Monoclinic SrZnSeO5 from first principles

This crystal was derived from CaZnTeO5 (C2/c) by replacing Ca by Sr, then replacing Te by Se.

HSE06: hybrid DFT, gave the structure
r2SCAN: meta-GGA DFT, relaxed for itself
PET-OMat-S: machine-learned potential, relaxed for itself

Computing times, on virtual CPUs of a shared AMD EPYC server
Method | k-points | One run
HSE06 | 4×4×3 | 55 s on 2 CPUs
r2SCAN | 5×5×4 | 78 s on 1 CPU
r2SCAN+D3(BJ)-ATM | 5×5×4 | 34 s on 1 CPU
HISS | 3×3×3 | 82 s on 1 CPU
PET-OMat-S | n/a | under 1 s on 1 CPU
One run is the wall time to compute the 16-atom cell from scratch, at fixed geometry with those k-points, plus any analysis of its bands, orbitals and charges, which differs between methods. Semilocal runs correct the energies, forces and stresses of HSE06 and HISS for a coarse k-mesh, and a single run's time leaves them out.

A machine-learned potential finds that this structure, once disturbed, distorts and gains at least 8 meV per atom.

The crystal is monoclinic (C2/c). Its primitive cell in extended XYZ format, in Å:
16
Lattice="3.2796 -4.5906 0.103 3.2796 4.5906 0.103 -2.9538 0 6.4399" pbc="T T T"
O 1.064 -4.032 4.933
O 2.541 4.032 1.713
O 3.638 -2.938 0.63
O -0.032 2.938 6.016
O 1.445 -2.938 2.796
O 2.161 2.938 3.85
O 3.462 -0.491 2.886
O 0.144 0.491 3.76
O 1.62 -0.491 0.54
O 1.985 0.491 6.106
Sr 1.064 -1.534 4.933
Sr 2.541 1.534 1.713
Zn 1.064 1.784 4.933
Zn 2.541 -1.784 1.713
Se -1.477 0 3.22
Se 0 0 0

At 0 K, HSE06 finds no imaginary vibration at the zone centre, though PBEsol in a DFT program finds it unstable against strain.

Property | HSE06 | r2SCAN | PET-OMat-S
Band gap (eV) | 2.79 | 1.55 | n/a
Formation energy (eV/atom) | −1.431 | −1.557 | n/a
Volume per atom (Å³) | 12.29 | 12.21 | 12.90
Harmonic-mean electron mass (m_e) | n/a | 0.362 | n/a
Harmonic-mean hole mass (m_e) | n/a | 2.07 | n/a

In HSE06 the gap is direct. The hybrid HISS in a DFT program disagrees on the band gap, giving 3.99 eV.